Crystal record: K2TlFeF6 (Fm-3m)

The starting structure is Materials Project mp-1111373.

VASP relaxed the atoms and the lattice in PBE+U, with PBE PAW potentials (F, K_sv, Fe_pv, Tl_d), a 520 eV cutoff, Gaussian smearing of 0.05 eV, U = 5.3 eV on Fe d and 4×4×4 k-points along the computed cell's own vectors. r2SCAN was run once at that geometry, with no U, from the same starting spins. The spins are collinear and spin–orbit coupling is left out, so no moment has an orbital part. An atom's moment is the part within a sphere round it, so the atoms' moments needn't add up to the cell's. In a test, such moments on V to Ni lay typically 0.2 to 0.4 μB from measured ordered moments. In a test, a search of spin orders like the one below ended with antiparallel spins for three in four known antiferromagnets, and with parallel ones for seven in eight ferromagnets.

Computing times, on virtual CPUs of a shared Intel Xeon server
Method | k-points | Work | Runs | Total CPU time
PBE+U (VASP) | 4×4×4 | 1 cell of 20 atoms, relaxed | 8 | 3.3 h
r2SCAN (VASP) | 4×4×4 | 1 cell of 20 atoms, fixed geometry | 1 | 95 min
A total includes any relaxation, mostly from another method's geometry, and further runs for band edges, spin states, other properties or references, whose cells and meshes can differ.

A machine-learned potential finds that the relaxed structure, once disturbed, distorts and gains about 51 meV per atom or more. The PBE+U formation energy is against the pure elements, each relaxed by the same method but with no U on Fe. It includes the fitted corrections of Wang et al. (2021) that the Materials Project uses: −0.462 eV for each F and −2.256 eV for each Fe. In a test on known compounds, such values lay typically 0.05 eV per atom from measured enthalpies, and over 0.18 in one case of ten. It doesn't show whether the crystal is stable against other compounds.

Property | Method and value
Net spin moment of the 20-atom cell | PBE+U gives 0.00 μB, r2SCAN gives 0.00 μB
Formation energy | PBE+U gives −2.698 eV/atom
Volume | PBE+U gives 19.16 Å³ per atom

In PBE+U the state given has antiparallel spins that cancel, and a gap at the computed k-points. Its spins started with sizes of 5 μB on Fe. The cell was doubled to hold this order. The crystal was first relaxed from a start with parallel spins, and two other patterns of signs were then tried at that geometry. The lower lay 5 meV per atom of Fe below the first state, so it was relaxed in its turn and is the one given. The first had parallel spins, with a net moment of 10.00 μB for this cell. So small a difference leaves the true order open. The relaxation kept the symmetry of the atoms and their starting spins. Any distortions of under 0.02 Å were then averaged out.

The crystal is cubic (Fm-3m). Its 20-atom cell in JSON:
{"lattice_angstrom": [[0.0, 4.5753, 4.5753], [4.5753, 0.0, 4.5753], [9.1507, 4.5753, -4.5753]], "species": ["F", "F", "F", "F", "F", "F", "F", "F", "F", "F", "F", "F", "K", "K", "K", "K", "Fe", "Fe", "Tl", "Tl"], "fractional": [[0.607, 0.214, 0.393], [0.607, 0.786, 0.393], [0.893, 0.786, 0.107], [0.3211, 0.786, 0.107], [0.1789, 0.214, 0.393], [0.893, 0.214, 0.107], [0.107, 0.214, 0.893], [0.107, 0.786, 0.893], [0.393, 0.786, 0.607], [0.8211, 0.786, 0.607], [0.6789, 0.214, 0.893], [0.393, 0.214, 0.607], [0.375, 0.25, 0.125], [0.125, 0.75, 0.375], [0.875, 0.25, 0.625], [0.625, 0.75, 0.875], [0.0, 0.0, 0.0], [0.5, 0.0, 0.5], [0.75, 0.5, 0.25], [0.25, 0.5, 0.75]]}

Spin moments in μB, in the same order of atoms:
PBE+U: −0.08 −0.08 0.08 0.08 −0.08 0.08 0.08 0.08 −0.08 −0.08 0.08 −0.08 0.00 0.00 0.00 0.00 4.40 −4.40 0.00 0.00
r2SCAN: −0.10 −0.10 0.10 0.10 −0.10 0.10 0.10 0.10 −0.10 −0.10 0.10 −0.10 0.00 0.00 0.00 0.00 4.27 −4.27 0.00 0.00